Relaxed structures: Y2Sc4InN7

The amount of Sn in Y2Sc4InN7 was varied, by putting it in place of one Sc atom (site 2 of 4) in cells of 28 and 14 atoms. In each cell the atoms and the lattice relaxed.

Y2Sc4InN7 (I4mm), relaxed in r2SCAN (VASP):
{"group": "I4mm", "cell": {"a": 3.298, "c": 32.562}, "sites": [["In", "2a", 0, 0, 0.9967], ["N", "2a", 0, 0, 0.0752], ["N", "2a", 0, 0, 0.2125], ["N", "2a", 0, 0, 0.3598], ["N", "2a", 0, 0, 0.4971], ["N", "2a", 0, 0, 0.646], ["N", "2a", 0, 0, 0.7873], ["N", "2a", 0, 0, 0.9262], ["Sc", "2a", 0, 0, 0.1449], ["Sc", "2a", 0, 0, 0.4265], ["Sc", "2a", 0, 0, 0.7122], ["Sc", "2a", 0, 0, 0.8585], ["Y", "2a", 0, 0, 0.2858], ["Y", "2a", 0, 0, 0.5714]]}

Sn substituting for Sc (site 2 of 4) in Y2Sc4InN7 (I4mm), 12.5% Sn, relaxed in PBEsol (VASP):
28
Lattice="-3.2818 0 -3.2818 3.2817 0 -3.2817 -1.6408 -16.2577 1.6408" pbc="T T T"
Y 0 -13.925 -3.282
N 0 -11.52 -3.282
Sc 0 -9.408 -3.282
N 0 -6.837 -3.282
Sc 0 -4.607 -3.282
N 0 -2.395 -3.282
In 0 -0.069 -3.282
N -1.641 -13.816 -1.641
N 1.641 -13.816 -1.641
Sc -1.641 -11.556 -1.641
Sc 1.641 -11.555 -1.641
N -1.641 -9.372 -1.641
N 1.641 -9.372 -1.641
Y -1.641 -7.009 -1.641
Y 1.641 -7.008 -1.641
N -1.641 -4.562 -1.641
N 1.641 -4.563 -1.641
Sc -1.641 -2.323 -1.641
Sc 1.641 -2.322 -1.641
N -1.641 -0.084 -1.641
N 1.641 -0.087 -1.641
Y 0 -13.907 0
N 0 -11.548 0
Sc 0 -9.368 0
N 0 -7.138 0
Sn 0 -4.587 0
N 0 -2.323 0
In 0 -0.013 0

Sn substituting for Sc (site 2 of 4) in Y2Sc4InN7 (I4mm), 12.5% Sn, relaxed in r2SCAN (VASP):
28
Lattice="-3.3058 0 -3.3058 3.3058 0 -3.3058 -1.6529 -16.3609 1.6529" pbc="T T T"
Y 0 -14.015 -3.306
N 0 -11.599 -3.306
Sc 0 -9.465 -3.306
N 0 -6.89 -3.306
Sc 0 -4.625 -3.306
N 0 -2.4 -3.306
In 0 -0.064 -3.306
N -1.653 -13.937 -1.653
N 1.653 -13.936 -1.653
Sc -1.653 -11.627 -1.653
Sc 1.653 -11.626 -1.653
N -1.653 -9.436 -1.653
N 1.653 -9.437 -1.653
Y -1.653 -7.045 -1.653
Y 1.653 -7.045 -1.653
N -1.653 -4.584 -1.653
N 1.653 -4.585 -1.653
Sc -1.653 -2.327 -1.653
Sc 1.653 -2.326 -1.653
N -1.653 -0.09 -1.653
N 1.653 -0.093 -1.653
Y 0 -14.002 0
N 0 -11.625 0
Sc 0 -9.426 0
N 0 -7.18 0
Sn 0 -4.591 0
N 0 -2.337 0
In 0 -0.017 0

Sn substituting for Sc (site 2 of 4) in Y2Sc4InN7 (I4mm), 25% Sn, relaxed in PBEsol (VASP):
14
Lattice="3.3005 0 0 0 0 -3.3005 1.6503 16.3504 1.6503" pbc="T T T"
Y 1.65 2.386 -1.65
N 1.65 4.733 -1.65
Sc 1.65 6.901 -1.65
N 1.65 9.171 -1.65
Sn 1.65 11.75 -1.65
N 1.65 14.035 -1.65
In 3.301 0.033 0
N 3.301 2.424 0
Sc 3.301 4.739 0
N 3.301 6.891 0
Y 3.301 9.244 0
N 3.301 11.754 0
Sc 3.301 14.109 0
N 3.301 16.283 0

Sn substituting for Sc (site 2 of 4) in Y2Sc4InN7 (I4mm), 25% Sn, relaxed in r2SCAN (VASP):
14
Lattice="3.3208 0 0 0 0 -3.3208 1.6604 16.5159 1.6604" pbc="T T T"
Y 1.66 2.405 -1.66
N 1.66 4.765 -1.66
Sc 1.66 6.974 -1.66
N 1.66 9.205 -1.66
Sn 1.66 11.927 -1.66
N 1.66 14.194 -1.66
In 3.321 0.035 0
N 3.321 2.415 0
Sc 3.321 4.793 0
N 3.321 6.942 0
Y 3.321 9.349 0
N 3.321 11.896 0
Sc 3.321 14.266 0
N 3.321 16.446 0
